Relaxed structures: In2Ga4P5As

The amount of Ge in In2Ga4P5As was varied, by putting it in place of one P atom (site 4 of 5) in cells of 24 and 12 atoms. In each cell the atoms and the lattice relaxed.

Ge substituting for P (site 4 of 5) in In2Ga4P5As (Pm), 10% Ge, relaxed in PBEsol (VASP):
24
Lattice="0 -7.9044 0 6.9308 -3.9522 -0.0314 -0.0443 3.9522 9.8214" pbc="T T T"
In 6.904 -7.905 -0.02
In 6.904 -3.952 -0.02
P 2.414 -7.896 0.688
P 2.414 -3.96 0.688
P 5.648 -9.881 0.903
P 5.646 -5.928 0.912
In 2.374 -7.885 3.199
In 2.374 -3.971 3.199
Ga 5.694 -1.976 3.241
Ga 5.688 -5.928 3.289
P 4.705 -7.924 4.137
P 4.705 -3.933 4.137
As 1.01 -5.928 4.188
As 1.042 -1.976 4.169
Ga 4.603 -7.917 6.502
Ga 4.603 -3.939 6.502
Ga 1.131 -1.976 6.622
Ga 1.112 1.976 6.625
P 6.871 -7.911 7.268
Ge 3.461 -5.928 7.325
P 6.871 -3.945 7.268
P 3.465 -1.976 7.316
Ga 3.451 -5.928 9.74
Ga 3.454 -1.976 9.718

Ge substituting for P (site 4 of 5) in In2Ga4P5As (Pm), 20% Ge, relaxed in PBEsol (VASP):
12
Lattice="0 -3.9272 0 -7.0055 0 0.035 0.0493 0 -9.8885" pbc="T T T"
P -4.536 0 -9.128
P -1.247 -1.964 -8.952
Ga -1.181 -1.964 -6.599
In -4.554 0 -6.607
P -2.196 0 -5.727
As -5.937 -1.964 -5.642
Ga -2.247 0 -3.359
Ga -5.845 -1.964 -3.184
Ge -3.497 -1.964 -2.46
P -0.024 0 -2.546
Ga -3.472 -1.964 -0.009
In -0.019 0 0
